Computed properties of CoCu3 (P63/mmc)

CoCu3 was derived from CoNi3 (R-3m; itself made from Ni by substitution) by relaxing it anew from a structure of space group P63/mmc, then replacing Ni by Cu.

We optimised the atoms and lattice with plane-wave r2SCAN in VASP, keeping the symmetry. For comparison we relaxed it with PBEsol (VASP) and the machine-learned potential PET-OMat-S.

Computing times, on virtual CPUs of a shared AMD EPYC server
Method | k-points | One run
r2SCAN (VASP) | 8×8×9 | not given
r2SCAN (GPAW) | 8×8×9 | 6.5 min on 8 CPUs
PBEsol (VASP) | 8×8×9 | not given
SCAN (VASP) | 8×8×9 | not given
PET-OMat-S | n/a | under 1 s on 1 CPU
One run is the wall time to compute the 8-atom cell from scratch, at fixed geometry with those k-points, plus any analysis of its bands, orbitals and charges, which differs between methods.

r2SCAN tends to overstate a metal's moments. Bulk CoCu3 was computed with parallel spins. At its relaxed geometry under PBEsol, one antiparallel start ends about 25 meV per magnetic atom higher, and no other order was tried. That test may not hold for r2SCAN, which finds much larger moments.

The crystal is hexagonal (P63/mmc). Its primitive cell in POSCAR format:
CoCu3
1.0
5.0528 0 0
-2.5264 4.3759 0
0 0 4.1637
Co Cu
2 6
Direct
0.6667 0.3333 0.25
0.3333 0.6667 0.75
0.3325 0.1663 0.75
0.8337 0.1663 0.75
0.8337 0.6675 0.75
0.6675 0.8337 0.25
0.1663 0.8337 0.25
0.1663 0.3325 0.25

At 0 K, PET-OMat-S finds no imaginary vibration in a supercell of 64 atoms. In r2SCAN it is unstable against its elements.

Property | Method and value
Formation energy (eV/atom) | r2SCAN gives 0.180, PBEsol gives 0.187, PET-OMat-S gives 0.176
Spin moment per atom (μB) | r2SCAN gives 0.43, PBEsol gives 0.33
Volume per atom (Å³) | r2SCAN gives 11.51, PBEsol gives 11.14, PET-OMat-S gives 11.62
Bulk modulus (GPa) | PET-OMat-S gives 153

It has no band gap in r2SCAN, and the states at the Fermi level are mainly Co d and Cu d.